Computed properties of SrCrS2 (P4/nmm)

This crystal was modelled from BaCrS2 (Pmmn) by replacing Ba by Sr.

The geometry is from PBEsol (VASP, 520 eV cutoff) under symmetry constraints. Values from the machine-learned potential PET-OMat-S and r2SCAN (VASP) follow a separate relaxation.

Computing times, on virtual CPUs of a shared AMD EPYC server
Method | k-points | One run
PBEsol (VASP) | 8×8×4 | not given
r2SCAN (VASP) | 8×8×4 | not given
PET-OMat-S | n/a | under 1 s on 1 CPU
PBEsol+DMFT (w2dynamics) | 8×8×4 | 9.1 min on 8 CPUs
One run is the wall time to compute the 8-atom cell from scratch, at fixed geometry with those k-points, plus any analysis of its bands, orbitals and charges, which differs between methods. DMFT's k-points and times are for primitive cells, which can have fewer atoms, and one run covers its bands and all the iterations of its loop.

A machine-learned potential finds that this structure, once disturbed, distorts and gains at least 27 meV per atom. The formation energy's elemental references include the S8 molecule. The anisotropy is the energy with the spins across an axis, as a mean over such directions, less that with them along it. Here that axis is the crystal's main axis of symmetry. It is the spin-orbit part alone, with no dipolar or shape energy, for a perfectly ordered crystal at 0 K, from the magnetic force theorem on a finer k-mesh than the one listed (in the first method, 15×15×8). In tests on 17 metals, PBEsol gave the measured sign for 16, but came within a factor of two for only 10. A semiconductor whose gap it closes can get the wrong sign, as MnTe did. The spins were started parallel, and another order may lie lower.

Property | PBEsol | PET-OMat-S | r2SCAN
Formation energy (eV/atom) | −1.232 | −1.222 | −1.568
Spin moment per atom (μB) | 0.96 | n/a | 1.00
Volume per atom (Å³) | 21.52 | 22.94 | 22.90
Magnetocrystalline anisotropy (positive for an easy axis), in meV/atom | 0.044 | n/a | n/a

It has no band gap in PBEsol, and the states at the Fermi level are mainly Cr d. Dynamical mean-field theory (PBEsol+DMFT in w2dynamics; U = 4.5 eV and J = 0.7 eV on Cr d; a static U of 3 eV on S p) describes the paramagnet at 600 K. Such results depend on U and J, and some true Mott insulators stay metals. The paramagnet is a bad metal, in which d electrons of Cr scatter too strongly to form quasiparticles, so it has no mass enhancement. It has unscreened d moments of up to 3.7 μB.

At 0 K, PET-OMat-S finds it unstable against strain.

The crystal is tetragonal (P4/nmm). Its primitive cell in POSCAR format:
SrCrS2
1.0
4.4405 0 0
0 4.4405 0
0 0 8.7313
S Cr Sr
4 2 2
Direct
0.5 0.5 0
0 0 0
0.5 0 0.355
0 0.5 0.645
0.5 0 0.0874
0 0.5 0.9126
0 0.5 0.3126
0.5 0 0.6874